Relaxed structures: GeSi2O6

In GeSi2O6, every Ge atom was replaced by C, Zr or Sn. Each began in the structure of GeSi2O6, and the atoms and the lattice relaxed within its symmetry.

ZrSi2O6 (C2), held on the lattice of GeSi2O6, relaxed in PBEsol (VASP):
{"group": "C2", "cell": {"a": 8.666, "b": 4.931, "c": 5.511, "beta": 90.65}, "sites": [["O", "4c", 0.0493, 0.6841, 0.7316], ["O", "4c", 0.1657, 0.2147, 0.1254], ["O", "4c", 0.2196, 0.1021, 0.585], ["Si", "4c", 0.2186, 0.7775, 0.6471], ["Zr", "2a", 0, 0.4432, 0]]}
